Relaxed structures: Al2NP

A uniaxial stress strained Al2NP along [1-100]. Positive strain is tensile. Indices refer to the conventional cell of the ordered crystal (R-3m). The atoms and the rest of the lattice relaxed, so that the only stress is the imposed one.

Al2NP (R-3m), -0.75% uniaxial strain along [1-100], relaxed in PBEsol (Quantum ESPRESSO):
{"group": "C2/m", "cell": {"a": 5.402, "b": 3.159, "c": 5.818, "beta": 107.87}, "sites": [["Al", "4i", 0.2397, 0, 0.7089], ["N", "2d", 0, 0.5, 0.5], ["P", "2a", 0, 0, 0]]}

Al2NP (R-3m), +0.75% uniaxial strain along [1-100], relaxed in PBEsol (Quantum ESPRESSO):
{"group": "C2/m", "cell": {"a": 5.484, "b": 3.124, "c": 5.829, "beta": 108.51}, "sites": [["Al", "4i", 0.2324, 0, 0.7091], ["N", "2d", 0, 0.5, 0.5], ["P", "2a", 0, 0, 0]]}

Al2NP (R-3m), +1.5% uniaxial strain along [1-100], relaxed in PBEsol (Quantum ESPRESSO):
{"group": "C2/m", "cell": {"a": 5.525, "b": 3.108, "c": 5.84, "beta": 108.93}, "sites": [["Al", "4i", 0.2285, 0, 0.7093], ["N", "2d", 0, 0.5, 0.5], ["P", "2a", 0, 0, 0]]}

Al2NP (R-3m), +1.5% uniaxial strain along [1-100], other dimensions held, relaxed in PBEsol (Quantum ESPRESSO):
{"group": "C2/m", "cell": {"a": 5.524, "b": 3.142, "c": 5.829, "beta": 108.42}, "sites": [["Al", "4i", 0.2323, 0, 0.7095], ["N", "2d", 0, 0.5, 0.5], ["P", "2a", 0, 0, 0]]}
